Relaxed structures: TaMo3S8

Biaxial strain was applied to TaMo3S8 in the (010) plane. Positive strain is tensile. Indices refer to the conventional cell of the ordered crystal (Imm2). On the hexagonal axes of the simpler crystal in which Mo and Ta aren't told apart, (010) is of the type {0001}. The atoms and the rest of the lattice relaxed, so that the only stress is the imposed one.

TaMo3S8 (Imm2), relaxed in LDA (SIESTA):
{"group": "Imm2", "cell": {"a": 3.169, "b": 23.578, "c": 5.49}, "sites": [["Mo", "2b", 0, 0.5, 0.6655], ["Mo", "4d", 0, 0.2499, 0.3341], ["S", "4d", 0, 0.066, 0.3292], ["S", "4d", 0, 0.1844, 0.6676], ["S", "4d", 0, 0.3157, 0.6671], ["S", "4d", 0, 0.4333, 0.3356], ["Ta", "2a", 0, 0, 0.6671]]}

TaMo3S8 (Imm2), +1.5% biaxial strain in the (010) plane, relaxed in r2SCAN+D3(BJ) (VASP):
{"group": "Imm2", "cell": {"a": 3.262, "b": 24.282, "c": 5.653}, "sites": [["Mo", "2b", 0, 0.5, 0.665], ["Mo", "4d", 0, 0.25, 0.3331], ["S", "4d", 0, 0.0628, 0.3298], ["S", "4d", 0, 0.1873, 0.6665], ["S", "4d", 0, 0.3127, 0.6663], ["S", "4d", 0, 0.4361, 0.3367], ["Ta", "2a", 0, 0, 0.6703]]}

TaMo3S8 (Imm2), +1.5% biaxial strain in the (010) plane, relaxed in rev-vdW-DF2 (VASP):
{"group": "Imm2", "cell": {"a": 3.259, "b": 24.243, "c": 5.647}, "sites": [["Mo", "2b", 0, 0.5, 0.3346], ["Mo", "4d", 0, 0.25, 0.6667], ["S", "4d", 0, 0.0637, 0.6707], ["S", "4d", 0, 0.1866, 0.3333], ["S", "4d", 0, 0.3134, 0.3334], ["S", "4d", 0, 0.4353, 0.6631], ["Ta", "2a", 0, 0, 0.3309]]}

TaMo3S8 (Imm2), +1.5% biaxial strain in the (010) plane, relaxed in LDA (SIESTA):
{"group": "Imm2", "cell": {"a": 3.216, "b": 23.461, "c": 5.573}, "sites": [["Mo", "2b", 0, 0.5, 0.666], ["Mo", "4d", 0, 0.2499, 0.3332], ["S", "4d", 0, 0.0655, 0.33], ["S", "4d", 0, 0.1848, 0.6667], ["S", "4d", 0, 0.3153, 0.6663], ["S", "4d", 0, 0.4337, 0.3366], ["Ta", "2a", 0, 0, 0.6683]]}

TaMo3S8 (Imm2), +3% biaxial strain in the (010) plane, relaxed in r2SCAN+D3(BJ) (VASP):
{"group": "Imm2", "cell": {"a": 3.31, "b": 24.175, "c": 5.737}, "sites": [["Mo", "2b", 0, 0.5, 0.3351], ["Mo", "4d", 0, 0.25, 0.6669], ["S", "4d", 0, 0.0624, 0.6702], ["S", "4d", 0, 0.1876, 0.3336], ["S", "4d", 0, 0.3124, 0.3336], ["S", "4d", 0, 0.4364, 0.6633], ["Ta", "2a", 0, 0, 0.3297]]}

TaMo3S8 (Imm2), +3% biaxial strain in the (010) plane, relaxed in rev-vdW-DF2 (VASP):
{"group": "Imm2", "cell": {"a": 3.307, "b": 24.123, "c": 5.73}, "sites": [["Mo", "2b", 0, 0.5, 0.6652], ["Mo", "4d", 0, 0.25, 0.3332], ["S", "4d", 0, 0.0632, 0.3294], ["S", "4d", 0, 0.1869, 0.6665], ["S", "4d", 0, 0.3131, 0.6665], ["S", "4d", 0, 0.4357, 0.337], ["Ta", "2a", 0, 0, 0.6695]]}

TaMo3S8 (Imm2), +3% biaxial strain in the (010) plane, relaxed in LDA (SIESTA):
{"group": "Imm2", "cell": {"a": 3.264, "b": 23.337, "c": 5.655}, "sites": [["Mo", "2b", 0, 0.5, 0.665], ["Mo", "4d", 0, 0.25, 0.3339], ["S", "4d", 0, 0.065, 0.3293], ["S", "4d", 0, 0.1851, 0.6674], ["S", "4d", 0, 0.315, 0.667], ["S", "4d", 0, 0.4341, 0.336], ["Ta", "2a", 0, 0, 0.6679]]}

TaMo3S8 (Imm2), +4.5% biaxial strain in the (010) plane, relaxed in r2SCAN+D3(BJ) (VASP):
{"group": "Imm2", "cell": {"a": 3.358, "b": 24.07, "c": 5.82}, "sites": [["Mo", "2b", 0, 0.5, 0.3349], ["Mo", "4d", 0, 0.25, 0.667], ["S", "4d", 0, 0.0621, 0.67], ["S", "4d", 0, 0.1879, 0.3338], ["S", "4d", 0, 0.3122, 0.3336], ["S", "4d", 0, 0.4368, 0.6632], ["Ta", "2a", 0, 0, 0.3298]]}

TaMo3S8 (Imm2), +4.5% biaxial strain in the (010) plane, relaxed in rev-vdW-DF2 (VASP):
{"group": "Imm2", "cell": {"a": 3.355, "b": 24.007, "c": 5.813}, "sites": [["Mo", "2b", 0, 0.5, 0.6651], ["Mo", "4d", 0, 0.25, 0.3332], ["S", "4d", 0, 0.0629, 0.3295], ["S", "4d", 0, 0.1872, 0.6664], ["S", "4d", 0, 0.3129, 0.6665], ["S", "4d", 0, 0.436, 0.3371], ["Ta", "2a", 0, 0, 0.6695]]}

TaMo3S8 (Imm2), +4.5% biaxial strain in the (010) plane, relaxed in LDA (SIESTA):
{"group": "Imm2", "cell": {"a": 3.311, "b": 23.223, "c": 5.737}, "sites": [["Mo", "2b", 0, 0.5, 0.6651], ["Mo", "4d", 0, 0.25, 0.3337], ["S", "4d", 0, 0.0646, 0.3295], ["S", "4d", 0, 0.1854, 0.667], ["S", "4d", 0, 0.3148, 0.6668], ["S", "4d", 0, 0.4345, 0.3363], ["Ta", "2a", 0, 0, 0.6683]]}

TaMo3S8 (Imm2), +4.5% biaxial strain in the (010) plane, other dimensions held, relaxed in r2SCAN+D3(BJ) (VASP):
{"group": "Imm2", "cell": {"a": 3.358, "b": 24.393, "c": 5.82}, "sites": [["Mo", "2b", 0, 0.5, 0.3348], ["Mo", "4d", 0, 0.25, 0.6671], ["S", "4d", 0, 0.0613, 0.67], ["S", "4d", 0, 0.1886, 0.3338], ["S", "4d", 0, 0.3114, 0.3337], ["S", "4d", 0, 0.4376, 0.6632], ["Ta", "2a", 0, 0, 0.3297]]}

TaMo3S8 (Imm2), +4.5% biaxial strain in the (010) plane, other dimensions held, relaxed in rev-vdW-DF2 (VASP):
{"group": "Imm2", "cell": {"a": 3.355, "b": 24.37, "c": 5.813}, "sites": [["Mo", "2b", 0, 0.5, 0.6654], ["Mo", "4d", 0, 0.25, 0.333], ["S", "4d", 0, 0.062, 0.3297], ["S", "4d", 0, 0.188, 0.6663], ["S", "4d", 0, 0.312, 0.6663], ["S", "4d", 0, 0.4369, 0.3372], ["Ta", "2a", 0, 0, 0.6697]]}

TaMo3S8 (Imm2), +4.5% biaxial strain in the (010) plane, other dimensions held, relaxed in LDA (SIESTA):
{"group": "Imm2", "cell": {"a": 3.311, "b": 23.581, "c": 5.737}, "sites": [["Mo", "2b", 0, 0.5, 0.6655], ["Mo", "4d", 0, 0.25, 0.3332], ["S", "4d", 0, 0.0637, 0.33], ["S", "4d", 0, 0.1863, 0.6666], ["S", "4d", 0, 0.3139, 0.6664], ["S", "4d", 0, 0.4354, 0.3367], ["Ta", "2a", 0, 0, 0.6689]]}
